Relaxed structures: ZrTaSTe3

Biaxial strain was applied to ZrTaSTe3 in the (0001) plane. Positive strain is tensile. Indices refer to the conventional cell of the ordered crystal (P3m1). The atoms and the rest of the lattice relaxed, so that the only stress is the imposed one.

ZrTaSTe3 (P3m1), relaxed in r2SCAN+D3(BJ) (our DFT code):
{"group": "P3m1", "cell": {"a": 3.733, "c": 13.231}, "sites": [["S", "1b", "1/3", "2/3", 0.8811], ["Ta", "1a", 0, 0, 0.979], ["Te", "1b", "1/3", "2/3", 0.3653], ["Te", "1c", "2/3", "1/3", 0.1164], ["Te", "1c", "2/3", "1/3", 0.6503], ["Zr", "1a", 0, 0, 0.5078]]}

ZrTaSTe3 (P3m1), relaxed in SCAN+rVV10 (VASP):
{"group": "P3m1", "cell": {"a": 3.701, "c": 13.397}, "sites": [["S", "1b", "1/3", "2/3", 0.8818], ["Ta", "1a", 0, 0, 0.9791], ["Te", "1b", "1/3", "2/3", 0.3655], ["Te", "1c", "2/3", "1/3", 0.1153], ["Te", "1c", "2/3", "1/3", 0.6505], ["Zr", "1a", 0, 0, 0.5079]]}

ZrTaSTe3 (P3m1), relaxed in HSE06+D3(BJ) (our DFT code):
{"group": "P3m1", "cell": {"a": 3.637, "c": 12.607}, "sites": [["S", "1b", "1/3", "2/3", 0.8747], ["Ta", "1a", 0, 0, 0.9808], ["Te", "1b", "1/3", "2/3", 0.3558], ["Te", "1c", "2/3", "1/3", 0.1262], ["Te", "1c", "2/3", "1/3", 0.6566], ["Zr", "1a", 0, 0, 0.5059]]}

ZrTaSTe3 (P3m1), relaxed in optB88-vdW (SIESTA):
{"group": "P3m1", "cell": {"a": 3.75, "c": 13.268}, "sites": [["S", "1b", "1/3", "2/3", 0.879], ["Ta", "1a", 0, 0, 0.9772], ["Te", "1b", "1/3", "2/3", 0.3647], ["Te", "1c", "2/3", "1/3", 0.1175], ["Te", "1c", "2/3", "1/3", 0.6529], ["Zr", "1a", 0, 0, 0.5087]]}

ZrTaSTe3 (P3m1), -3% biaxial strain in the (0001) plane, relaxed in r2SCAN+D3(BJ) (our DFT code):
{"group": "P3m1", "cell": {"a": 3.621, "c": 13.504}, "sites": [["S", "1b", "1/3", "2/3", 0.8783], ["Ta", "1a", 0, 0, 0.9784], ["Te", "1b", "1/3", "2/3", 0.3652], ["Te", "1c", "2/3", "1/3", 0.1164], ["Te", "1c", "2/3", "1/3", 0.6528], ["Zr", "1a", 0, 0, 0.5089]]}

ZrTaSTe3 (P3m1), -3% biaxial strain in the (0001) plane, relaxed in rVV10 (our DFT code):
{"group": "P3m1", "cell": {"a": 3.662, "c": 13.629}, "sites": [["S", "1b", "1/3", "2/3", 0.877], ["Ta", "1a", 0, 0, 0.9776], ["Te", "1b", "1/3", "2/3", 0.3641], ["Te", "1c", "2/3", "1/3", 0.1175], ["Te", "1c", "2/3", "1/3", 0.6546], ["Zr", "1a", 0, 0, 0.5093]]}

ZrTaSTe3 (P3m1), -3% biaxial strain in the (0001) plane, relaxed in SCAN+rVV10 (VASP):
{"group": "P3m1", "cell": {"a": 3.59, "c": 13.671}, "sites": [["S", "1b", "1/3", "2/3", 0.8777], ["Ta", "1a", 0, 0, 0.977], ["Te", "1b", "1/3", "2/3", 0.3665], ["Te", "1c", "2/3", "1/3", 0.114], ["Te", "1c", "2/3", "1/3", 0.6543], ["Zr", "1a", 0, 0, 0.5105]]}

ZrTaSTe3 (P3m1), -3% biaxial strain in the (0001) plane, relaxed in HSE06+D3(BJ) (our DFT code):
{"group": "P3m1", "cell": {"a": 3.527, "c": 12.884}, "sites": [["S", "1b", "1/3", "2/3", 0.8718], ["Ta", "1a", 0, 0, 0.9802], ["Te", "1b", "1/3", "2/3", 0.3559], ["Te", "1c", "2/3", "1/3", 0.1259], ["Te", "1c", "2/3", "1/3", 0.6592], ["Zr", "1a", 0, 0, 0.5071]]}

ZrTaSTe3 (P3m1), -3% biaxial strain in the (0001) plane, relaxed in optB88-vdW (SIESTA):
{"group": "P3m1", "cell": {"a": 3.638, "c": 13.58}, "sites": [["S", "1b", "1/3", "2/3", 0.8769], ["Ta", "1a", 0, 0, 0.9771], ["Te", "1b", "1/3", "2/3", 0.364], ["Te", "1c", "2/3", "1/3", 0.1178], ["Te", "1c", "2/3", "1/3", 0.6548], ["Zr", "1a", 0, 0, 0.5093]]}

ZrTaSTe3 (P3m1), -1.5% biaxial strain in the (0001) plane, relaxed in r2SCAN+D3(BJ) (our DFT code):
{"group": "P3m1", "cell": {"a": 3.677, "c": 13.367}, "sites": [["S", "1b", "1/3", "2/3", 0.8798], ["Ta", "1a", 0, 0, 0.9789], ["Te", "1b", "1/3", "2/3", 0.3651], ["Te", "1c", "2/3", "1/3", 0.1165], ["Te", "1c", "2/3", "1/3", 0.6514], ["Zr", "1a", 0, 0, 0.5082]]}

ZrTaSTe3 (P3m1), -1.5% biaxial strain in the (0001) plane, relaxed in rVV10 (our DFT code):
{"group": "P3m1", "cell": {"a": 3.719, "c": 13.465}, "sites": [["S", "1b", "1/3", "2/3", 0.8784], ["Ta", "1a", 0, 0, 0.9781], ["Te", "1b", "1/3", "2/3", 0.3639], ["Te", "1c", "2/3", "1/3", 0.1178], ["Te", "1c", "2/3", "1/3", 0.6533], ["Zr", "1a", 0, 0, 0.5085]]}

ZrTaSTe3 (P3m1), -1.5% biaxial strain in the (0001) plane, relaxed in SCAN+rVV10 (VASP):
{"group": "P3m1", "cell": {"a": 3.645, "c": 13.546}, "sites": [["S", "1b", "1/3", "2/3", 0.8809], ["Ta", "1a", 0, 0, 0.9791], ["Te", "1b", "1/3", "2/3", 0.3653], ["Te", "1c", "2/3", "1/3", 0.1154], ["Te", "1c", "2/3", "1/3", 0.6513], ["Zr", "1a", 0, 0, 0.5081]]}

ZrTaSTe3 (P3m1), -1.5% biaxial strain in the (0001) plane, relaxed in HSE06+D3(BJ) (our DFT code):
{"group": "P3m1", "cell": {"a": 3.582, "c": 12.724}, "sites": [["S", "1b", "1/3", "2/3", 0.8732], ["Ta", "1a", 0, 0, 0.9807], ["Te", "1b", "1/3", "2/3", 0.3556], ["Te", "1c", "2/3", "1/3", 0.1264], ["Te", "1c", "2/3", "1/3", 0.6577], ["Zr", "1a", 0, 0, 0.5063]]}

ZrTaSTe3 (P3m1), -1.5% biaxial strain in the (0001) plane, relaxed in optB88-vdW (SIESTA):
{"group": "P3m1", "cell": {"a": 3.694, "c": 13.421}, "sites": [["S", "1b", "1/3", "2/3", 0.8779], ["Ta", "1a", 0, 0, 0.9772], ["Te", "1b", "1/3", "2/3", 0.3644], ["Te", "1c", "2/3", "1/3", 0.1176], ["Te", "1c", "2/3", "1/3", 0.6539], ["Zr", "1a", 0, 0, 0.509]]}

ZrTaSTe3 (P3m1), +1.5% biaxial strain in the (0001) plane, relaxed in r2SCAN+D3(BJ) (our DFT code):
{"group": "P3m1", "cell": {"a": 3.789, "c": 13.109}, "sites": [["S", "1b", "1/3", "2/3", 0.8823], ["Ta", "1a", 0, 0, 0.9789], ["Te", "1b", "1/3", "2/3", 0.3657], ["Te", "1c", "2/3", "1/3", 0.116], ["Te", "1c", "2/3", "1/3", 0.6494], ["Zr", "1a", 0, 0, 0.5076]]}

ZrTaSTe3 (P3m1), +1.5% biaxial strain in the (0001) plane, relaxed in rVV10 (our DFT code):
{"group": "P3m1", "cell": {"a": 3.832, "c": 13.157}, "sites": [["S", "1b", "1/3", "2/3", 0.8808], ["Ta", "1a", 0, 0, 0.9781], ["Te", "1b", "1/3", "2/3", 0.364], ["Te", "1c", "2/3", "1/3", 0.1178], ["Te", "1c", "2/3", "1/3", 0.6514], ["Zr", "1a", 0, 0, 0.5077]]}

ZrTaSTe3 (P3m1), +1.5% biaxial strain in the (0001) plane, relaxed in SCAN+rVV10 (VASP):
{"group": "P3m1", "cell": {"a": 3.756, "c": 13.253}, "sites": [["S", "1b", "1/3", "2/3", 0.883], ["Ta", "1a", 0, 0, 0.979], ["Te", "1b", "1/3", "2/3", 0.3657], ["Te", "1c", "2/3", "1/3", 0.1152], ["Te", "1c", "2/3", "1/3", 0.6496], ["Zr", "1a", 0, 0, 0.5076]]}

ZrTaSTe3 (P3m1), +1.5% biaxial strain in the (0001) plane, relaxed in HSE06+D3(BJ) (our DFT code):
{"group": "P3m1", "cell": {"a": 3.691, "c": 12.515}, "sites": [["S", "1b", "1/3", "2/3", 0.8759], ["Ta", "1a", 0, 0, 0.9807], ["Te", "1b", "1/3", "2/3", 0.3563], ["Te", "1c", "2/3", "1/3", 0.1254], ["Te", "1c", "2/3", "1/3", 0.6558], ["Zr", "1a", 0, 0, 0.5059]]}

ZrTaSTe3 (P3m1), +1.5% biaxial strain in the (0001) plane, relaxed in optB88-vdW (SIESTA):
{"group": "P3m1", "cell": {"a": 3.807, "c": 13.096}, "sites": [["S", "1b", "1/3", "2/3", 0.8806], ["Ta", "1a", 0, 0, 0.9777], ["Te", "1b", "1/3", "2/3", 0.3642], ["Te", "1c", "2/3", "1/3", 0.1182], ["Te", "1c", "2/3", "1/3", 0.6516], ["Zr", "1a", 0, 0, 0.5078]]}

ZrTaSTe3 (P3m1), +3% biaxial strain in the (0001) plane, relaxed in r2SCAN+D3(BJ) (our DFT code):
{"group": "P3m1", "cell": {"a": 3.845, "c": 12.996}, "sites": [["S", "1b", "1/3", "2/3", 0.8836], ["Ta", "1a", 0, 0, 0.9786], ["Te", "1b", "1/3", "2/3", 0.3662], ["Te", "1c", "2/3", "1/3", 0.1153], ["Te", "1c", "2/3", "1/3", 0.6488], ["Zr", "1a", 0, 0, 0.5075]]}

ZrTaSTe3 (P3m1), +3% biaxial strain in the (0001) plane, relaxed in rVV10 (our DFT code):
{"group": "P3m1", "cell": {"a": 3.889, "c": 13.022}, "sites": [["S", "1b", "1/3", "2/3", 0.8821], ["Ta", "1a", 0, 0, 0.9779], ["Te", "1b", "1/3", "2/3", 0.3643], ["Te", "1c", "2/3", "1/3", 0.1174], ["Te", "1c", "2/3", "1/3", 0.6508], ["Zr", "1a", 0, 0, 0.5076]]}

ZrTaSTe3 (P3m1), +3% biaxial strain in the (0001) plane, relaxed in SCAN+rVV10 (VASP):
{"group": "P3m1", "cell": {"a": 3.812, "c": 13.112}, "sites": [["S", "1b", "1/3", "2/3", 0.8839], ["Ta", "1a", 0, 0, 0.9784], ["Te", "1b", "1/3", "2/3", 0.3662], ["Te", "1c", "2/3", "1/3", 0.1146], ["Te", "1c", "2/3", "1/3", 0.6492], ["Zr", "1a", 0, 0, 0.5077]]}

ZrTaSTe3 (P3m1), +3% biaxial strain in the (0001) plane, relaxed in HSE06+D3(BJ) (our DFT code):
{"group": "P3m1", "cell": {"a": 3.746, "c": 12.422}, "sites": [["S", "1b", "1/3", "2/3", 0.8772], ["Ta", "1a", 0, 0, 0.9804], ["Te", "1b", "1/3", "2/3", 0.3569], ["Te", "1c", "2/3", "1/3", 0.1245], ["Te", "1c", "2/3", "1/3", 0.6551], ["Zr", "1a", 0, 0, 0.5059]]}

ZrTaSTe3 (P3m1), +3% biaxial strain in the (0001) plane, relaxed in optB88-vdW (SIESTA):
{"group": "P3m1", "cell": {"a": 3.863, "c": 12.971}, "sites": [["S", "1b", "1/3", "2/3", 0.8821], ["Ta", "1a", 0, 0, 0.9776], ["Te", "1b", "1/3", "2/3", 0.3643], ["Te", "1c", "2/3", "1/3", 0.1177], ["Te", "1c", "2/3", "1/3", 0.6508], ["Zr", "1a", 0, 0, 0.5075]]}

ZrTaSTe3 (P3m1), +3% biaxial strain in the (0001) plane, other dimensions held, relaxed in r2SCAN+D3(BJ) (our DFT code):
{"group": "P3m1", "cell": {"a": 3.845, "c": 13.228}, "sites": [["S", "1b", "1/3", "2/3", 0.8851], ["Ta", "1a", 0, 0, 0.9786], ["Te", "1b", "1/3", "2/3", 0.3686], ["Te", "1c", "2/3", "1/3", 0.1132], ["Te", "1c", "2/3", "1/3", 0.6468], ["Zr", "1a", 0, 0, 0.5078]]}

ZrTaSTe3 (P3m1), +3% biaxial strain in the (0001) plane, other dimensions held, relaxed in rVV10 (our DFT code):
{"group": "P3m1", "cell": {"a": 3.889, "c": 13.306}, "sites": [["S", "1b", "1/3", "2/3", 0.8839], ["Ta", "1a", 0, 0, 0.9779], ["Te", "1b", "1/3", "2/3", 0.3671], ["Te", "1c", "2/3", "1/3", 0.1149], ["Te", "1c", "2/3", "1/3", 0.6484], ["Zr", "1a", 0, 0, 0.5078]]}

ZrTaSTe3 (P3m1), +3% biaxial strain in the (0001) plane, other dimensions held, relaxed in SCAN+rVV10 (VASP):
{"group": "P3m1", "cell": {"a": 3.812, "c": 13.394}, "sites": [["S", "1b", "1/3", "2/3", 0.8868], ["Ta", "1a", 0, 0, 0.9795], ["Te", "1b", "1/3", "2/3", 0.368], ["Te", "1c", "2/3", "1/3", 0.113], ["Te", "1c", "2/3", "1/3", 0.6459], ["Zr", "1a", 0, 0, 0.5069]]}

ZrTaSTe3 (P3m1), +3% biaxial strain in the (0001) plane, other dimensions held, relaxed in HSE06+D3(BJ) (our DFT code):
{"group": "P3m1", "cell": {"a": 3.746, "c": 12.61}, "sites": [["S", "1b", "1/3", "2/3", 0.8787], ["Ta", "1a", 0, 0, 0.9806], ["Te", "1b", "1/3", "2/3", 0.3585], ["Te", "1c", "2/3", "1/3", 0.1231], ["Te", "1c", "2/3", "1/3", 0.6533], ["Zr", "1a", 0, 0, 0.5058]]}

ZrTaSTe3 (P3m1), +3% biaxial strain in the (0001) plane, other dimensions held, relaxed in optB88-vdW (SIESTA):
{"group": "P3m1", "cell": {"a": 3.863, "c": 13.27}, "sites": [["S", "1b", "1/3", "2/3", 0.884], ["Ta", "1a", 0, 0, 0.9778], ["Te", "1b", "1/3", "2/3", 0.3672], ["Te", "1c", "2/3", "1/3", 0.1152], ["Te", "1c", "2/3", "1/3", 0.6481], ["Zr", "1a", 0, 0, 0.5077]]}
